Relaxed structures from a DFT study of Mo on C's site in C (Fd-3m)

They can include metastable forms and reference structures, such as a clean host or a free molecule. Learned potentials proposed many of the starting structures, and made any amorphous part.

A periodic cell (C279Mo, charge +2), relaxed in r2SCAN:
280
Lattice="0 -7.1195 10.6792 -7.1195 -10.6792 0 10.6792 0 -7.1195" pbc="T T T"
C 9.284 -1.421 -6.674
C 4.898 -7.548 -5.778
C 6.68 -5.779 -5.782
C 8.449 -4.013 -5.782
C 8.437 -0.451 -5.78
C 2.975 -9.205 -5.484
C 5.791 -6.666 -4.886
C 7.565 -4.896 -4.889
C 5.781 -3.117 -4.892
C 9.339 -3.126 -4.888
C 7.556 -1.343 -4.888
C 2.165 -10.236 -4.808
C 4.005 -8.395 -4.807
C 3.105 -11.128 -3.98
C 4.897 -9.334 -3.98
C 6.678 -7.562 -3.999
C 4.896 -5.776 -3.995
C 6.675 -4.003 -4.002
C 4.894 -2.226 -4.004
C 8.453 -2.229 -4
C 6.669 -0.447 -3.999
C 1.286 -9.341 -3.948
C 3.112 -7.516 -3.947
C 2.218 -12.019 -3.101
C 0.419 -10.235 -3.084
C 4.001 -10.231 -3.101
C 2.213 -8.442 -3.084
C 5.788 -8.447 -3.103
C 0.444 -6.671 -3.11
C 7.566 -6.673 -3.112
C 4.005 -6.646 -3.083
C 2.227 -4.892 -3.109
C 5.787 -4.89 -3.111
C 4.007 -3.116 -3.114
C 7.564 -3.117 -3.111
C 5.787 -1.339 -3.114
C 3.113 -12.907 -2.221
C -2.215 -11.125 -2.23
C 1.328 -11.125 -2.212
C 4.892 -11.122 -2.223
C -0.456 -9.342 -2.208
C 3.109 -9.34 -2.211
C 1.329 -7.557 -2.208
C 4.893 -7.557 -2.213
C -0.444 -5.783 -2.226
C 3.116 -5.77 -2.206
C 6.674 -5.784 -2.222
C 1.335 -4.01 -2.23
C 4.897 -4.002 -2.22
C 8.456 -4.006 -2.223
C 3.119 -2.227 -2.226
C 6.677 -2.226 -2.222
C 2.225 -13.795 -1.333
C 0.444 -12.017 -1.327
C 4.003 -12.012 -1.336
C -1.336 -10.234 -1.327
C 2.221 -10.234 -1.326
C 5.782 -10.232 -1.335
C 0.441 -8.451 -1.324
C 4.002 -8.451 -1.327
C 7.562 -8.456 -1.339
C -3.087 -8.442 -1.345
C -1.327 -6.669 -1.335
C 2.223 -6.668 -1.324
C 5.784 -6.672 -1.331
C 0.448 -4.897 -1.336
C 4.006 -4.886 -1.325
C 7.564 -4.896 -1.335
C 2.231 -3.124 -1.34
C 5.788 -3.115 -1.333
C 4.017 -1.339 -1.34
C 4.898 -12.898 -0.454
C -3.98 -11.127 -0.454
C 1.34 -2.246 -0.454
C 3.119 -14.684 -0.45
C 1.336 -12.906 -0.441
C -0.444 -11.124 -0.44
C 3.113 -11.124 -0.443
C -2.216 -9.339 -0.443
C 1.333 -9.343 -0.438
C 4.89 -9.345 -0.444
C -0.443 -7.56 -0.44
C 3.112 -7.561 -0.438
C 6.668 -7.569 -0.449
C -3.949 -7.516 -0.448
C -2.21 -5.772 -0.446
C 1.335 -5.782 -0.439
C 4.894 -5.783 -0.441
C 8.453 -5.79 -0.45
C -0.444 -4.011 -0.448
C 3.118 -4.003 -0.44
C 6.675 -4.007 -0.443
C 4.901 -2.226 -0.445
C 0.444 -13.795 0.446
C 4.009 -13.785 0.433
C -1.332 -12.014 0.447
C 2.225 -12.013 0.446
C 5.785 -12.011 0.44
C -3.103 -10.232 0.446
C 0.446 -10.234 0.449
C 4.001 -10.234 0.445
C -1.329 -8.45 0.449
C 2.224 -8.454 0.449
C 5.778 -8.458 0.443
C -4.809 -8.395 0.447
C 4.004 -6.673 0.448
C 7.554 -6.68 0.434
C -3.085 -6.648 0.447
C -1.329 -4.892 0.446
C 2.226 -4.894 0.448
C 5.784 -4.895 0.446
C 9.341 -4.892 0.434
C 0.446 -3.124 0.444
C 4.008 -3.112 0.445
C 2.222 -1.329 0.428
C 0.446 -6.673 0.45
C 1.335 -14.686 1.335
C -4.004 -12.902 1.33
C -0.444 -12.904 1.337
C 3.118 -12.901 1.332
C -5.772 -11.136 1.349
C -2.22 -11.123 1.336
C 1.335 -11.124 1.337
C 4.891 -11.125 1.331
C 6.662 -9.355 1.328
C -3.981 -9.334 1.34
C -0.442 -9.343 1.337
C 3.113 -9.344 1.336
C -2.214 -7.556 1.338
C 1.336 -7.564 1.337
C 4.89 -7.567 1.335
C 8.425 -7.601 1.304
C -0.442 -5.783 1.338
C 3.114 -5.783 1.337
C 6.669 -5.79 1.333
C 10.241 -5.793 1.298
C 1.335 -4.006 1.336
C 4.894 -4.005 1.335
C -0.454 -2.248 1.339
C 4.028 -15.528 2.176
C -1.338 -13.792 2.223
C 2.22 -13.785 2.219
C -6.692 -12.01 2.222
C -3.118 -12.008 2.22
C 0.445 -12.013 2.225
C 4.004 -12.012 2.224
C -4.899 -10.215 2.222
C -1.332 -10.232 2.226
C 2.225 -10.235 2.225
C 5.777 -10.241 2.223
C 0.447 -8.454 2.226
C 4.002 -8.456 2.225
C 7.543 -8.477 2.221
C -3.103 -8.447 2.231
C -1.329 -6.673 2.229
C 2.225 -6.674 2.225
C 5.779 -6.678 2.224
C 9.297 -6.702 2.176
C 0.446 -4.895 2.227
C 4.003 -4.893 2.224
C 7.554 -4.891 2.219
C 2.221 -3.11 2.221
C 1.299 -16.472 3.119
C -0.451 -14.682 3.116
C 3.12 -14.65 3.12
C -5.791 -12.903 3.115
C -2.228 -12.901 3.111
C 1.333 -12.9 3.117
C 4.897 -12.9 3.113
C -4.006 -11.117 3.114
C -0.445 -11.124 3.113
C 3.114 -11.124 3.114
C 6.66 -11.139 3.113
C 8.405 -9.401 3.111
C -2.22 -9.342 3.117
C 1.335 -9.345 3.114
C 4.89 -9.348 3.113
C -0.441 -7.564 3.116
C 3.114 -7.565 3.113
C 6.663 -7.574 3.111
C -2.223 -5.786 3.118
C 1.336 -5.784 3.114
C 4.892 -5.785 3.113
C -0.446 -4.009 3.118
C 3.113 -4.002 3.111
Mo 3.691 -17.042 3.69
C -1.339 -15.574 4.003
C 2.179 -15.53 4.028
C -3.118 -13.79 3.998
C 0.435 -13.787 4.005
C 4.011 -13.78 4.013
C -4.9 -12.008 3.999
C -1.339 -12.011 4
C 2.225 -12.012 4.005
C 5.78 -12.018 4.006
C 7.537 -10.264 4.006
C -3.116 -10.23 4.003
C 0.446 -10.236 4.002
C 4.004 -10.236 4.004
C -1.331 -8.454 4.004
C 2.226 -8.456 4.002
C 5.779 -8.461 4.005
C 0.448 -6.675 4.003
C 4.005 -6.676 4.002
C 7.549 -6.685 4.01
C -1.334 -4.897 4.007
C 2.225 -4.894 4.001
C 0.442 -3.116 4.005
C -0.451 -16.463 4.897
C -2.227 -14.681 4.888
C 1.307 -14.656 4.928
C -4.007 -12.9 4.887
C -0.453 -12.902 4.892
C 3.112 -12.895 4.903
C -2.228 -11.124 4.889
C 1.334 -11.124 4.892
C 4.893 -11.125 4.896
C 6.666 -9.353 4.896
C -4.005 -9.343 4.896
C -0.444 -9.347 4.89
C 3.116 -9.346 4.891
C -2.225 -7.566 4.892
C 1.337 -7.566 4.89
C 4.894 -7.567 4.891
C -0.443 -5.787 4.893
C 3.117 -5.784 4.888
C 1.337 -4.004 4.891
C -3.109 -15.573 5.774
C 0.427 -15.572 5.804
C -4.893 -13.79 5.775
C -1.34 -13.793 5.782
C 2.223 -13.776 5.805
C -3.117 -12.013 5.778
C 0.442 -12.018 5.776
C 4.006 -12.009 5.79
C -1.336 -10.24 5.775
C 2.228 -10.236 5.78
C 0.448 -8.46 5.776
C 4.007 -8.458 5.78
C -1.334 -6.678 5.78
C 2.231 -6.677 5.775
C 5.788 -6.677 5.78
C 0.448 -4.896 5.779
C -2.211 -16.462 6.66
C -3.996 -14.678 6.659
C -0.452 -14.677 6.68
C -2.228 -12.904 6.668
C 1.33 -12.895 6.681
C -4.008 -11.124 6.668
C -0.447 -11.138 6.657
C 3.114 -11.122 6.677
C -2.231 -9.354 6.661
C 1.336 -9.352 6.664
C -0.445 -7.574 6.662
C 3.123 -7.566 6.664
C 1.344 -5.785 6.662
C -3.085 -17.355 7.537
C -4.873 -15.572 7.542
C 0.445 -10.262 7.535
C -1.337 -8.477 7.542
C 0.455 -6.684 7.545
C -1.333 -15.571 7.564
C -3.111 -13.793 7.558
C -1.337 -12.021 7.556
C -3.119 -10.24 7.558
C 2.232 -8.461 7.553
C -3.948 -16.46 8.404
C -5.751 -14.656 8.423
C -2.212 -14.676 8.45
C -3.999 -12.897 8.445
C -2.23 -11.136 8.444
C -0.448 -9.4 8.404
C 1.341 -7.569 8.436
C -4.808 -17.355 9.284
C -4.875 -13.777 9.341
C -3.115 -12.016 9.34
C -1.345 -10.262 9.331
C 0.447 -8.54 9.283
C -5.481 -16.324 10.094
C -0.587 -7.867 10.092

A periodic cell (C279Mo, atomic moments summing to 1.8 μB), relaxed in r2SCAN:
280
Lattice="0 -7.1195 10.6792 -7.1195 -10.6792 0 10.6792 0 -7.1195" pbc="T T T"
Mo 4.004 -10.236 -6.674
C 9.295 -1.386 -6.697
C 4.892 -7.551 -5.786
C 6.676 -5.78 -5.785
C 8.452 -4.008 -5.784
C 8.442 -0.444 -5.787
C 2.929 -9.159 -5.6
C 5.784 -6.669 -4.894
C 7.565 -4.895 -4.893
C 5.782 -3.115 -4.894
C 9.345 -3.119 -4.894
C 7.561 -1.336 -4.895
C 2.175 -10.212 -4.845
C 3.982 -8.404 -4.846
C 3.116 -11.122 -3.992
C 1.295 -9.342 -3.964
C 4.891 -9.344 -3.994
C 6.672 -7.564 -4.006
C 3.112 -7.524 -3.965
C 4.894 -5.777 -4.001
C 6.675 -4.002 -4.005
C 4.894 -2.225 -4.004
C 8.456 -2.224 -4.006
C 6.672 -0.445 -4.002
C 2.224 -12.014 -3.111
C 0.425 -10.231 -3.093
C 4.004 -10.232 -3.109
C 5.782 -8.453 -3.113
C 2.215 -8.444 -3.097
C 0.444 -6.671 -3.112
C 4 -6.652 -3.095
C 7.563 -6.675 -3.117
C 2.225 -4.89 -3.11
C 5.785 -4.89 -3.115
C 4.005 -3.113 -3.112
C 7.566 -3.114 -3.116
C 5.786 -1.337 -3.114
C 3.115 -12.907 -2.221
C -2.219 -11.124 -2.226
C 1.331 -11.124 -2.219
C 4.896 -11.123 -2.223
C -0.455 -9.343 -2.212
C 3.11 -9.34 -2.219
C 1.33 -7.559 -2.214
C 4.89 -7.559 -2.223
C -0.443 -5.783 -2.224
C 3.115 -5.772 -2.212
C 6.672 -5.784 -2.228
C 1.336 -4.006 -2.225
C 4.896 -4.002 -2.223
C 8.455 -4.004 -2.227
C 3.115 -2.223 -2.222
C 6.677 -2.225 -2.225
C 2.224 -13.795 -1.335
C 0.446 -12.015 -1.332
C 4.004 -12.009 -1.339
C -1.337 -10.233 -1.328
C 2.222 -10.232 -1.332
C 5.783 -10.232 -1.335
C 0.442 -8.452 -1.328
C 4.001 -8.452 -1.333
C 7.561 -8.455 -1.34
C -3.098 -8.445 -1.342
C -1.329 -6.67 -1.334
C 2.224 -6.67 -1.328
C 5.779 -6.674 -1.34
C 0.447 -4.895 -1.334
C 4.006 -4.889 -1.328
C 7.565 -4.895 -1.339
C 2.227 -3.117 -1.332
C 5.789 -3.115 -1.335
C 4.01 -1.335 -1.334
C 4.895 -12.893 -0.457
C 6.662 -7.565 -0.457
C 8.451 -5.786 -0.452
C 3.115 -14.682 -0.45
C 1.335 -12.905 -0.444
C -3.991 -11.122 -0.442
C -0.444 -11.125 -0.442
C 3.112 -11.122 -0.446
C -2.221 -9.341 -0.443
C 1.333 -9.342 -0.441
C 4.89 -9.344 -0.446
C -0.444 -7.561 -0.441
C 3.113 -7.562 -0.442
C -3.966 -7.524 -0.446
C -2.214 -5.773 -0.445
C 1.336 -5.783 -0.441
C 4.895 -5.785 -0.444
C -0.444 -4.007 -0.446
C 3.12 -4.006 -0.439
C 6.678 -4.007 -0.446
C 1.335 -2.236 -0.441
C 4.903 -2.228 -0.444
C 0.447 -13.796 0.446
C 4.007 -13.774 0.423
C -1.329 -12.016 0.447
C 2.223 -12.012 0.444
C 5.784 -12.009 0.44
C -3.107 -10.234 0.448
C 0.445 -10.233 0.447
C 4.001 -10.234 0.444
C -1.332 -8.452 0.448
C 2.224 -8.454 0.447
C 5.778 -8.456 0.44
C -4.846 -8.405 0.424
C -3.094 -6.653 0.443
C 0.446 -6.673 0.449
C 4.005 -6.675 0.446
C 7.545 -6.68 0.423
C -1.33 -4.891 0.445
C 2.228 -4.897 0.449
C 5.79 -4.901 0.445
C 9.344 -4.896 0.44
C 0.448 -3.121 0.446
C 4.029 -3.135 0.45
C 2.276 -1.383 0.469
C 1.337 -14.687 1.335
C -3.963 -12.944 1.338
C -0.441 -12.906 1.336
C 3.113 -12.899 1.33
C -2.217 -11.126 1.339
C 1.334 -11.122 1.334
C 4.891 -11.124 1.332
C -3.992 -9.345 1.334
C -0.443 -9.342 1.337
C 3.113 -9.344 1.335
C 6.665 -9.349 1.329
C -2.219 -7.559 1.336
C 1.336 -7.564 1.337
C 4.892 -7.566 1.334
C 8.415 -7.568 1.294
C -0.443 -5.784 1.337
C 3.117 -5.787 1.337
C 6.673 -5.79 1.33
C 10.236 -5.788 1.322
C 1.339 -4.01 1.34
C 4.907 -4.018 1.336
C -0.442 -2.237 1.334
C -5.599 -11.308 1.52
C 4.026 -15.526 2.175
C -1.329 -13.799 2.225
C 2.224 -13.791 2.223
C -3.096 -12.022 2.234
C 0.446 -12.012 2.224
C 4.002 -12.012 2.222
C -1.331 -10.233 2.227
C 2.224 -10.233 2.224
C 5.778 -10.238 2.222
C -3.111 -8.453 2.226
C 0.447 -8.453 2.226
C 4.003 -8.456 2.224
C 7.547 -8.465 2.215
C -1.332 -6.674 2.227
C 2.226 -6.676 2.226
C 5.783 -6.679 2.223
C 9.296 -6.699 2.174
C 0.447 -4.898 2.228
C 4.011 -4.902 2.227
C 7.563 -4.897 2.224
C 2.236 -3.133 2.236
C -6.652 -12.063 2.275
C -4.845 -10.255 2.274
C 1.324 -16.468 3.115
C -0.446 -14.683 3.114
C 3.116 -14.672 3.115
C -2.216 -12.908 3.118
C 1.331 -12.899 3.114
C 4.892 -12.901 3.111
C -0.443 -11.123 3.115
C 3.113 -11.123 3.113
C 6.662 -11.135 3.113
C 8.414 -9.385 3.113
C -2.219 -9.343 3.118
C 1.336 -9.344 3.115
C 4.892 -9.346 3.113
C -0.443 -7.564 3.116
C 3.116 -7.566 3.115
C 6.669 -7.569 3.111
C -2.225 -5.786 3.115
C 1.337 -5.787 3.117
C 4.897 -5.789 3.115
C -0.444 -4.011 3.119
C 3.121 -4.015 3.12
C -5.782 -12.944 3.155
C -3.965 -11.125 3.154
C -1.334 -15.575 4.003
C 2.176 -15.525 4.025
C -3.11 -13.797 4.006
C 0.427 -13.776 4.006
C 4.002 -13.787 4.004
C -4.885 -12.022 4.021
C -1.335 -12.01 4.008
C 2.223 -12.011 4.003
C 5.778 -12.017 4.004
C 7.543 -10.255 4.002
C -3.096 -10.235 4.024
C 0.446 -10.233 4.004
C 4.003 -10.235 4.003
C -1.332 -8.454 4.004
C 2.226 -8.455 4.004
C 5.782 -8.458 4.003
C 0.447 -6.676 4.005
C 4.007 -6.678 4.005
C 7.559 -6.676 4.002
C -1.335 -4.898 4.005
C 2.229 -4.902 4.009
C 0.448 -3.137 4.026
C -0.446 -16.463 4.894
C -2.223 -14.685 4.893
C 1.297 -14.645 4.896
C -3.999 -12.907 4.901
C -0.453 -12.896 4.892
C 3.111 -12.897 4.897
C -2.216 -11.122 4.904
C 1.335 -11.122 4.893
C 4.892 -11.123 4.895
C -4.004 -9.343 4.896
C -0.443 -9.344 4.893
C 3.116 -9.345 4.893
C 6.669 -9.349 4.894
C -2.226 -7.565 4.891
C 1.337 -7.566 4.893
C 4.896 -7.567 4.893
C -0.445 -5.787 4.894
C 3.118 -5.789 4.895
C 1.337 -4.018 4.905
C -3.109 -15.575 5.78
C 0.429 -15.565 5.792
C -4.891 -13.795 5.784
C -1.338 -13.792 5.785
C 2.216 -13.776 5.793
C -3.111 -12.015 5.788
C 0.442 -12.014 5.78
C 4.003 -12.01 5.787
C -1.33 -10.237 5.785
C 2.226 -10.234 5.782
C 0.447 -8.456 5.781
C 4.006 -8.456 5.782
C -1.336 -6.676 5.78
C 2.228 -6.678 5.783
C 5.789 -6.675 5.78
C 0.446 -4.901 5.788
C -2.213 -16.464 6.664
C -3.999 -14.683 6.667
C -0.45 -14.679 6.678
C -2.225 -12.905 6.675
C 1.332 -12.895 6.679
C -4.006 -11.123 6.672
C -0.442 -11.133 6.666
C 3.114 -11.121 6.677
C -2.228 -9.348 6.666
C 1.337 -9.348 6.669
C -0.447 -7.568 6.667
C 3.12 -7.566 6.669
C 1.338 -5.787 6.671
C -3.093 -17.352 7.544
C -4.885 -15.568 7.548
C 0.445 -10.253 7.546
C -1.343 -8.464 7.546
C -1.334 -15.571 7.565
C -3.113 -13.793 7.563
C -1.335 -12.018 7.561
C -3.117 -10.236 7.56
C 2.227 -8.455 7.561
C 0.446 -6.678 7.558
C -3.964 -16.463 8.416
C -5.784 -14.645 8.414
C -4.003 -12.897 8.449
C -2.228 -11.13 8.449
C -0.446 -9.384 8.415
C 1.334 -7.564 8.443
C -2.217 -14.679 8.453
C -4.844 -17.333 9.296
C -4.888 -13.778 9.335
C -3.115 -12.014 9.341
C -1.342 -10.251 9.335
C 0.425 -8.504 9.296
C -0.63 -7.751 10.049
C -5.6 -16.28 10.05

A periodic cell (C279Mo, charge -2), relaxed in r2SCAN:
280
Lattice="0 -7.1195 10.6792 -7.1195 -10.6792 0 10.6792 0 -7.1195" pbc="T T T"
Mo 3.995 -10.232 -6.673
C 9.298 -1.383 -6.701
C 4.888 -7.561 -5.79
C 6.676 -5.781 -5.784
C 8.452 -4.007 -5.783
C 8.451 -0.442 -5.789
C 2.932 -9.163 -5.602
C 5.781 -6.672 -4.897
C 7.564 -4.894 -4.894
C 5.782 -3.116 -4.895
C 9.348 -3.115 -4.895
C 7.564 -1.335 -4.897
C 2.175 -10.208 -4.845
C 3.976 -8.405 -4.848
C 3.118 -11.118 -4.001
C 1.293 -9.346 -3.963
C 4.889 -9.346 -4.003
C 6.671 -7.565 -4.008
C 3.115 -7.522 -3.965
C 4.894 -5.778 -4.002
C 6.675 -4.002 -4.004
C 4.894 -2.226 -4.003
C 8.458 -2.222 -4.007
C 6.672 -0.446 -4.002
C 2.227 -12.012 -3.113
C 0.423 -10.23 -3.091
C 4.004 -10.231 -3.118
C 5.781 -8.454 -3.116
C 2.215 -8.444 -3.097
C 0.444 -6.671 -3.113
C 3.998 -6.65 -3.094
C 7.562 -6.676 -3.118
C 2.224 -4.889 -3.11
C 5.784 -4.891 -3.115
C 4.003 -3.112 -3.112
C 7.568 -3.112 -3.118
C 5.786 -1.336 -3.114
C 3.114 -12.907 -2.223
C -2.221 -11.124 -2.226
C 1.331 -11.124 -2.22
C 4.895 -11.12 -2.228
C -0.457 -9.343 -2.21
C 3.111 -9.341 -2.223
C 1.331 -7.559 -2.215
C 4.89 -7.559 -2.225
C -0.442 -5.782 -2.223
C 3.115 -5.77 -2.211
C 6.673 -5.783 -2.228
C 1.337 -4.005 -2.224
C 4.896 -4.001 -2.222
C 8.455 -4.004 -2.227
C 3.114 -2.222 -2.221
C 6.678 -2.225 -2.226
C 2.225 -13.795 -1.336
C 0.445 -12.014 -1.332
C 4.005 -12.007 -1.342
C -1.34 -10.233 -1.327
C 2.222 -10.232 -1.333
C 5.784 -10.232 -1.337
C 0.44 -8.45 -1.327
C 4.001 -8.452 -1.335
C 7.56 -8.455 -1.34
C -3.099 -8.445 -1.341
C -1.329 -6.669 -1.334
C 2.223 -6.668 -1.328
C 5.777 -6.675 -1.342
C 0.448 -4.893 -1.333
C 4.005 -4.888 -1.327
C 7.566 -4.896 -1.339
C 2.225 -3.113 -1.329
C 5.789 -3.114 -1.334
C 4.008 -1.333 -1.331
C 4.893 -12.892 -0.458
C 6.661 -7.564 -0.459
C 8.452 -5.786 -0.452
C 3.114 -14.682 -0.449
C 1.335 -12.905 -0.444
C -3.999 -11.119 -0.439
C -0.445 -11.124 -0.442
C 3.112 -11.122 -0.448
C -2.225 -9.341 -0.441
C 1.333 -9.342 -0.443
C 4.89 -9.343 -0.448
C -0.445 -7.561 -0.44
C 3.113 -7.563 -0.443
C -3.965 -7.523 -0.442
C -2.212 -5.771 -0.443
C 1.337 -5.781 -0.44
C 4.895 -5.785 -0.445
C -0.441 -4.002 -0.444
C 3.121 -4.005 -0.44
C 6.679 -4.007 -0.446
C 1.333 -2.225 -0.438
C 4.902 -2.228 -0.444
C 0.449 -13.798 0.446
C 4.009 -13.773 0.422
C -1.332 -12.015 0.447
C 2.224 -12.012 0.443
C 5.784 -12.009 0.439
C -3.115 -10.233 0.448
C 0.445 -10.232 0.447
C 4.001 -10.234 0.442
C -1.334 -8.451 0.449
C 2.224 -8.453 0.447
C 5.778 -8.457 0.439
C -4.848 -8.407 0.418
C -3.093 -6.651 0.441
C 0.446 -6.671 0.449
C 4.005 -6.675 0.445
C 7.544 -6.682 0.421
C -1.327 -4.888 0.446
C 2.228 -4.894 0.45
C 5.792 -4.902 0.445
C 9.347 -4.898 0.442
C 0.449 -3.112 0.447
C 4.029 -3.135 0.452
C 2.275 -1.38 0.475
C 1.339 -14.688 1.335
C -3.962 -12.943 1.335
C -0.442 -12.906 1.335
C 3.113 -12.9 1.329
C -2.221 -11.125 1.338
C 1.333 -11.122 1.334
C 4.89 -11.124 1.331
C -4.001 -9.347 1.332
C -0.444 -9.342 1.337
C 3.114 -9.344 1.334
C 6.665 -9.348 1.33
C -2.22 -7.558 1.337
C 1.336 -7.563 1.336
C 4.893 -7.566 1.333
C 8.414 -7.563 1.293
C -0.442 -5.782 1.339
C 3.117 -5.786 1.337
C 6.675 -5.79 1.329
C 10.239 -5.791 1.33
C 1.339 -4.005 1.34
C 4.909 -4.018 1.334
C -0.439 -2.227 1.332
C -5.604 -11.299 1.514
C 4.032 -15.528 2.176
C -1.329 -13.799 2.225
C 2.226 -13.793 2.224
C -3.097 -12.021 2.234
C 0.445 -12.012 2.224
C 4.002 -12.014 2.222
C -1.333 -10.232 2.227
C 2.224 -10.233 2.223
C 5.777 -10.239 2.221
C -3.113 -8.454 2.224
C 0.447 -8.453 2.226
C 4.004 -8.456 2.224
C 7.548 -8.465 2.214
C -1.332 -6.673 2.227
C 2.226 -6.676 2.226
C 5.785 -6.679 2.223
C 9.297 -6.703 2.174
C 0.448 -4.896 2.228
C 4.011 -4.901 2.226
C 7.566 -4.899 2.224
C 2.236 -3.13 2.235
C -6.646 -12.06 2.273
C -4.845 -10.259 2.273
C 1.332 -16.47 3.117
C -0.445 -14.684 3.112
C 3.118 -14.681 3.117
C -2.217 -12.906 3.117
C 1.331 -12.9 3.112
C 4.891 -12.906 3.112
C -0.444 -11.121 3.114
C 3.113 -11.124 3.112
C 6.661 -11.136 3.115
C 8.414 -9.385 3.117
C -2.22 -9.342 3.119
C 1.336 -9.344 3.114
C 4.893 -9.347 3.113
C -0.442 -7.563 3.117
C 3.116 -7.566 3.114
C 6.673 -7.569 3.111
C -2.226 -5.785 3.115
C 1.337 -5.787 3.117
C 4.897 -5.789 3.113
C -0.444 -4.009 3.12
C 3.12 -4.014 3.119
C -5.786 -12.944 3.156
C -3.964 -11.12 3.155
C -1.333 -15.576 4.002
C 2.178 -15.527 4.03
C -3.111 -13.796 4.005
C 0.424 -13.774 4.006
C 4.002 -13.796 4.003
C -4.885 -12.021 4.02
C -1.335 -12.009 4.008
C 2.223 -12.013 4.002
C 5.777 -12.02 4.003
C 7.541 -10.257 4.001
C -3.095 -10.236 4.026
C 0.446 -10.234 4.004
C 4.003 -10.236 4.003
C -1.332 -8.453 4.005
C 2.227 -8.456 4.004
C 5.783 -8.458 4.002
C 0.447 -6.676 4.006
C 4.008 -6.678 4.004
C 7.567 -6.677 4.002
C -1.334 -4.897 4.005
C 2.228 -4.902 4.01
C 0.45 -3.137 4.027
C -0.443 -16.464 4.892
C -2.223 -14.685 4.892
C 1.295 -14.644 4.891
C -4 -12.906 4.9
C -0.455 -12.895 4.891
C 3.112 -12.901 4.895
C -2.215 -11.121 4.905
C 1.336 -11.124 4.892
C 4.892 -11.125 4.895
C -4.004 -9.342 4.895
C -0.442 -9.344 4.894
C 3.116 -9.346 4.892
C 6.669 -9.349 4.895
C -2.226 -7.565 4.892
C 1.338 -7.566 4.894
C 4.897 -7.568 4.893
C -0.445 -5.787 4.896
C 3.119 -5.789 4.894
C 1.335 -4.019 4.907
C -3.109 -15.575 5.779
C 0.429 -15.565 5.792
C -4.891 -13.795 5.784
C -1.339 -13.791 5.784
C 2.216 -13.777 5.791
C -3.112 -12.014 5.789
C 0.442 -12.015 5.779
C 4.003 -12.011 5.785
C -1.329 -10.238 5.786
C 2.226 -10.234 5.782
C 0.448 -8.456 5.783
C 4.006 -8.457 5.782
C -1.334 -6.677 5.782
C 2.228 -6.678 5.784
C 5.791 -6.675 5.777
C 0.448 -4.903 5.791
C -2.211 -16.465 6.662
C -4 -14.683 6.668
C -0.451 -14.68 6.677
C -2.226 -12.904 6.675
C 1.333 -12.896 6.677
C -4.006 -11.121 6.673
C -0.441 -11.135 6.665
C 3.115 -11.122 6.676
C -2.227 -9.346 6.667
C 1.338 -9.348 6.67
C -0.445 -7.568 6.672
C 3.121 -7.567 6.67
C 1.338 -5.789 6.676
C -3.092 -17.35 7.543
C -4.884 -15.568 7.549
C 0.444 -10.255 7.545
C -1.342 -8.464 7.548
C -1.335 -15.571 7.566
C -3.114 -13.793 7.564
C -1.335 -12.018 7.562
C -3.116 -10.235 7.561
C 2.226 -8.454 7.564
C 0.447 -6.678 7.566
C -3.963 -16.467 8.414
C -5.788 -14.645 8.412
C -4.004 -12.898 8.45
C -0.441 -9.384 8.415
C -2.219 -14.679 8.454
C -2.227 -11.129 8.451
C 1.333 -7.561 8.452
C -4.844 -17.328 9.297
C -4.889 -13.779 9.335
C -3.115 -12.014 9.341
C -1.341 -10.25 9.336
C 0.42 -8.502 9.298
C -5.604 -16.288 10.055
C -0.625 -7.745 10.053
